Relaxed structures: MgPd3Cu2

Biaxial strain was applied to MgPd3Cu2 in the (10-10) plane. Positive strain is tensile. Indices refer to the conventional cell of the ordered crystal (P-3m1). On the cubic axes of the simpler crystal in which Mg and Cu aren't told apart, (10-10) is of the type {211}. The atoms and the rest of the lattice relaxed, so that the only stress is the imposed one.

MgPd3Cu2 (P-3m1), relaxed in PBEsol (VASP):
{"group": "P-3m1", "cell": {"a": 4.255, "c": 5.22}, "sites": [["Cu", "2d", "1/3", "2/3", 0.6665], ["Mg", "1a", 0, 0, 0], ["Pd", "1b", 0, 0, 0.5], ["Pd", "2d", "1/3", "2/3", 0.1757]]}

MgPd3Cu2 (P-3m1), relaxed in LDA (GPAW):
{"group": "P-3m1", "cell": {"a": 4.211, "c": 5.162}, "sites": [["Cu", "2d", "1/3", "2/3", 0.6665], ["Mg", "1a", 0, 0, 0], ["Pd", "1b", 0, 0, 0.5], ["Pd", "2d", "1/3", "2/3", 0.1754]]}

MgPd3Cu2 (P-3m1), relaxed in r2SCAN-L (VASP):
{"group": "P-3m1", "cell": {"a": 4.306, "c": 5.281}, "sites": [["Cu", "2d", "1/3", "2/3", 0.6657], ["Mg", "1a", 0, 0, 0], ["Pd", "1b", 0, 0, 0.5], ["Pd", "2d", "1/3", "2/3", 0.1734]]}

MgPd3Cu2 (P-3m1), relaxed in rSCAN (GPAW):
{"group": "P-3m1", "cell": {"a": 4.285, "c": 5.252}, "sites": [["Cu", "2d", "1/3", "2/3", 0.6652], ["Mg", "1a", 0, 0, 0], ["Pd", "1b", 0, 0, 0.5], ["Pd", "2d", "1/3", "2/3", 0.1739]]}

MgPd3Cu2 (P-3m1), +1.5% biaxial strain in the (10-10) plane, relaxed in r2SCAN (VASP):
{"group": "C2/m", "cell": {"a": 7.312, "b": 4.343, "c": 5.326, "beta": 91.08}, "sites": [["Cu", "4i", 0.1664, 0.5, 0.6647], ["Mg", "2a", 0, 0, 0], ["Pd", "2c", 0, 0, 0.5], ["Pd", "4i", 0.1666, 0.5, 0.1746]]}

MgPd3Cu2 (P-3m1), +1.5% biaxial strain in the (10-10) plane, relaxed in PBEsol (VASP):
{"group": "C2/m", "cell": {"a": 7.269, "b": 4.319, "c": 5.299, "beta": 91.23}, "sites": [["Cu", "4i", 0.1663, 0.5, 0.6658], ["Mg", "2a", 0, 0, 0], ["Pd", "2c", 0, 0, 0.5], ["Pd", "4i", 0.1666, 0.5, 0.1766]]}

MgPd3Cu2 (P-3m1), +1.5% biaxial strain in the (10-10) plane, relaxed in LDA (GPAW):
{"group": "C2/m", "cell": {"a": 7.188, "b": 4.274, "c": 5.239, "beta": 91.25}, "sites": [["Cu", "4i", 0.1663, 0.5, 0.6658], ["Mg", "2a", 0, 0, 0], ["Pd", "2c", 0, 0, 0.5], ["Pd", "4i", 0.1666, 0.5, 0.1762]]}

MgPd3Cu2 (P-3m1), +1.5% biaxial strain in the (10-10) plane, relaxed in rSCAN (GPAW):
{"group": "C2/m", "cell": {"a": 7.319, "b": 4.349, "c": 5.331, "beta": 91.13}, "sites": [["Cu", "4i", 0.1662, 0.5, 0.6645], ["Mg", "2a", 0, 0, 0], ["Pd", "2c", 0, 0, 0.5], ["Pd", "4i", 0.1666, 0.5, 0.1747]]}

MgPd3Cu2 (P-3m1), +3% biaxial strain in the (10-10) plane, relaxed in r2SCAN (VASP):
{"group": "C2/m", "cell": {"a": 7.218, "b": 4.407, "c": 5.406, "beta": 92.1}, "sites": [["Cu", "4i", 0.1658, 0.5, 0.6633], ["Mg", "2a", 0, 0, 0], ["Pd", "2c", 0, 0, 0.5], ["Pd", "4i", 0.1666, 0.5, 0.175]]}

MgPd3Cu2 (P-3m1), +3% biaxial strain in the (10-10) plane, relaxed in PBEsol (VASP):
{"group": "C2/m", "cell": {"a": 7.175, "b": 4.383, "c": 5.378, "beta": 92.37}, "sites": [["Cu", "4i", 0.1658, 0.5, 0.6646], ["Mg", "2a", 0, 0, 0], ["Pd", "2c", 0, 0, 0.5], ["Pd", "4i", 0.1664, 0.5, 0.1772]]}

MgPd3Cu2 (P-3m1), +3% biaxial strain in the (10-10) plane, relaxed in LDA (GPAW):
{"group": "C2/m", "cell": {"a": 7.094, "b": 4.337, "c": 5.318, "beta": 92.34}, "sites": [["Cu", "4i", 0.1659, 0.5, 0.6646], ["Mg", "2a", 0, 0, 0], ["Pd", "2c", 0, 0, 0.5], ["Pd", "4i", 0.1665, 0.5, 0.1768]]}

MgPd3Cu2 (P-3m1), +3% biaxial strain in the (10-10) plane, relaxed in rSCAN (GPAW):
{"group": "C2/m", "cell": {"a": 7.225, "b": 4.413, "c": 5.41, "beta": 92.14}, "sites": [["Cu", "4i", 0.1658, 0.5, 0.6635], ["Mg", "2a", 0, 0, 0], ["Pd", "2c", 0, 0, 0.5], ["Pd", "4i", 0.1665, 0.5, 0.1754]]}

MgPd3Cu2 (P-3m1), +4.5% biaxial strain in the (10-10) plane, relaxed in r2SCAN (VASP):
{"group": "C2/m", "cell": {"a": 7.132, "b": 4.472, "c": 5.485, "beta": 92.98}, "sites": [["Cu", "4i", 0.1654, 0.5, 0.6626], ["Mg", "2a", 0, 0, 0], ["Pd", "2c", 0, 0, 0.5], ["Pd", "4i", 0.1665, 0.5, 0.1759]]}

MgPd3Cu2 (P-3m1), +4.5% biaxial strain in the (10-10) plane, relaxed in PBEsol (VASP):
{"group": "C2/m", "cell": {"a": 7.088, "b": 4.446, "c": 5.457, "beta": 93.37}, "sites": [["Cu", "4i", 0.1654, 0.5, 0.6629], ["Mg", "2a", 0, 0, 0], ["Pd", "2c", 0, 0, 0.5], ["Pd", "4i", 0.1662, 0.5, 0.1778]]}

MgPd3Cu2 (P-3m1), +4.5% biaxial strain in the (10-10) plane, relaxed in LDA (GPAW):
{"group": "C2/m", "cell": {"a": 7.007, "b": 4.4, "c": 5.396, "beta": 93.31}, "sites": [["Cu", "4i", 0.1655, 0.5, 0.6629], ["Mg", "2a", 0, 0, 0], ["Pd", "2c", 0, 0, 0.5], ["Pd", "4i", 0.1663, 0.5, 0.1773]]}

MgPd3Cu2 (P-3m1), +4.5% biaxial strain in the (10-10) plane, relaxed in r2SCAN-L (VASP):
{"group": "C2/m", "cell": {"a": 7.183, "b": 4.5, "c": 5.519, "beta": 93.08}, "sites": [["Cu", "4i", 0.1653, 0.5, 0.6622], ["Mg", "2a", 0, 0, 0], ["Pd", "2c", 0, 0, 0.5], ["Pd", "4i", 0.1666, 0.5, 0.1748]]}

MgPd3Cu2 (P-3m1), +4.5% biaxial strain in the (10-10) plane, relaxed in rSCAN (GPAW):
{"group": "C2/m", "cell": {"a": 7.138, "b": 4.478, "c": 5.49, "beta": 93.08}, "sites": [["Cu", "4i", 0.1653, 0.5, 0.6619], ["Mg", "2a", 0, 0, 0], ["Pd", "2c", 0, 0, 0.5], ["Pd", "4i", 0.1664, 0.5, 0.1759]]}

MgPd3Cu2 (P-3m1), +4.5% biaxial strain in the (10-10) plane, other dimensions held, relaxed in r2SCAN (VASP):
{"group": "C2/m", "cell": {"a": 7.411, "b": 4.472, "c": 5.484, "beta": 90.0}, "sites": [["Cu", "4i", 0.167, 0.5, 0.6654], ["Mg", "2a", 0, 0, 0], ["Pd", "2c", 0, 0, 0.5], ["Pd", "4i", 0.1663, 0.5, 0.1786]]}

MgPd3Cu2 (P-3m1), +4.5% biaxial strain in the (10-10) plane, other dimensions held, relaxed in PBEsol (VASP):
{"group": "C2/m", "cell": {"a": 7.37, "b": 4.446, "c": 5.455, "beta": 90.0}, "sites": [["Cu", "4i", 0.1671, 0.5, 0.6661], ["Mg", "2a", 0, 0, 0], ["Pd", "2c", 0, 0, 0.5], ["Pd", "4i", 0.1663, 0.5, 0.1811]]}

MgPd3Cu2 (P-3m1), +4.5% biaxial strain in the (10-10) plane, other dimensions held, relaxed in LDA (GPAW):
{"group": "C2/m", "cell": {"a": 7.293, "b": 4.4, "c": 5.394, "beta": 90.0}, "sites": [["Cu", "4i", 0.1671, 0.5, 0.6662], ["Mg", "2a", 0, 0, 0], ["Pd", "2c", 0, 0, 0.5], ["Pd", "4i", 0.1663, 0.5, 0.1809]]}

MgPd3Cu2 (P-3m1), +4.5% biaxial strain in the (10-10) plane, other dimensions held, relaxed in rSCAN (GPAW):
{"group": "C2/m", "cell": {"a": 7.421, "b": 4.478, "c": 5.488, "beta": 90.0}, "sites": [["Cu", "4i", 0.1669, 0.5, 0.6645], ["Mg", "2a", 0, 0, 0], ["Pd", "2c", 0, 0, 0.5], ["Pd", "4i", 0.1663, 0.5, 0.1785]]}
